Tetragonal Ti4Mn3Pd from first principles

The starting structure is a calculated one from the Alexandria database (agm006057710).

r2SCAN: meta-GGA DFT (VASP), gave the structure
PBEsol: plane-wave DFT (GPAW), relaxed for itself
SevenNet-l3i5: machine-learned potential, relaxed for itself
OFR2: meta-GGA DFT (VASP), at the r2SCAN geometry

Computing times, on virtual CPUs of a shared AMD EPYC server
Method | k-points | One run
r2SCAN (VASP) | 9×9×6 | not given
r2SCAN (GPAW) | 9×9×6 | 15 min on 8 CPUs
PBEsol (GPAW) | 9×9×6 | 5.5 min on 8 CPUs
OFR2 (VASP) | 9×9×6 | not given
TASK (VASP) | 9×9×6 | not given
SevenNet-l3i5 | n/a | under 1 s on 1 CPU
PBEsol+DMFT (w2dynamics) | 8×8×6 | not given
One run is the wall time to compute the 8-atom cell from scratch, at fixed geometry with those k-points, plus any analysis of its bands, orbitals and charges, which differs between methods. DMFT's k-points and times are for primitive cells, which can have fewer atoms, and one run covers its bands and all the iterations of its loop.

r2SCAN tends to overstate a metal's moments. The formation energy's elemental references include antiferromagnetic fcc Mn. OFR2 is an orbital-free form of r2SCAN, made for metals, which takes the density's Laplacian in place of the kinetic energy density. The density of states is a broadened average over interpolated bands, and can be 20% or more from the value at the Fermi level itself. The spins were started parallel, and another order may lie lower.

Property | Method and value
Formation energy (eV/atom) | PBEsol gives −0.382, SevenNet-l3i5 gives −0.407
Spin moment per atom (μB) | PBEsol gives 0.05, OFR2 gives 0.08
Volume per atom (Å³) | PBEsol gives 13.32, SevenNet-l3i5 gives 13.95
Bulk modulus (GPa) | SevenNet-l3i5 gives 146
Density of states at E_F (states/eV per atom) | PBEsol gives 0.70, OFR2 gives 0.61

Dynamical mean-field theory (PBEsol+DMFT in w2dynamics; U = 6 eV and J = 0.76 eV on Mn d; U = 5.1 eV and J = 0.7 eV on Pd d; U = 3.7 eV and J = 0.57 eV on Ti d) describes the paramagnet at 600 K. Such results depend on U and J. The paramagnet is a Fermi liquid. It has a mass enhancement of 1.5 and no large unscreened d moment.

At 0 K, SevenNet-l3i5 finds no imaginary vibration in a supercell of 64 atoms.

The crystal is tetragonal (P4/mmm). Its primitive cell in POSCAR format:
Ti4Mn3Pd
1.0
3.0435 0 3.0435
3.0435 0 -3.0435
0 6.0764 0
Ti Mn Pd
4 3 1
Direct
0 0.5 0.236
0 0.5 0.764
0.5 0 0.236
0.5 0 0.764
0 0 0
0 0 0.5
0.5 0.5 0
0.5 0.5 0.5